Relaxed structures: Ti2CrCN2

Biaxial strain was applied to Ti2CrCN2 in the (11-20) plane. Positive strain is tensile. Indices refer to the conventional cell of the ordered crystal (P-3m1). The atoms and the rest of the lattice relaxed, so that the only stress is the imposed one.

Ti2CrCN2 (P-3m1), -0.75% biaxial strain in the (11-20) plane, spin-polarized, relaxed in PBEsol (VASP):
{"group": "C2/m", "cell": {"a": 5.139, "b": 3.003, "c": 7.08, "beta": 90.0}, "sites": [["C", "2c", 0, 0, 0.5], ["Cr", "2a", 0, 0, 0], ["N", "4i", 0.1666, 0.5, 0.1557], ["Ti", "4i", 0.1665, 0.5, 0.6734]]}

Ti2CrCN2 (P-3m1), -1.5% biaxial strain in the (11-20) plane, spin-polarized, relaxed in PBEsol (VASP):
{"group": "C2/m", "cell": {"a": 5.1, "b": 3.016, "c": 7.027, "beta": 90.0}, "sites": [["C", "2c", 0, 0, 0.5], ["Cr", "2a", 0, 0, 0], ["N", "4i", 0.1665, 0.5, 0.1555], ["Ti", "4i", 0.1665, 0.5, 0.6739]]}

Ti2CrCN2 (P-3m1), -2.25% biaxial strain in the (11-20) plane, spin-polarized, relaxed in PBEsol (VASP):
{"group": "C2/m", "cell": {"a": 5.061, "b": 3.03, "c": 6.973, "beta": 90.0}, "sites": [["C", "2c", 0, 0, 0.5], ["Cr", "2a", 0, 0, 0], ["N", "4i", 0.1664, 0.5, 0.1553], ["Ti", "4i", 0.1664, 0.5, 0.6742]]}

Ti2CrCN2 (P-3m1), -2.25% biaxial strain in the (11-20) plane, other dimensions held, spin-polarized, relaxed in PBEsol (VASP):
{"group": "C2/m", "cell": {"a": 5.061, "b": 2.989, "c": 6.973, "beta": 90.0}, "sites": [["C", "2c", 0, 0, 0.5], ["Cr", "2a", 0, 0, 0], ["N", "4i", 0.1665, 0.5, 0.1553], ["Ti", "4i", 0.1666, 0.5, 0.6742]]}
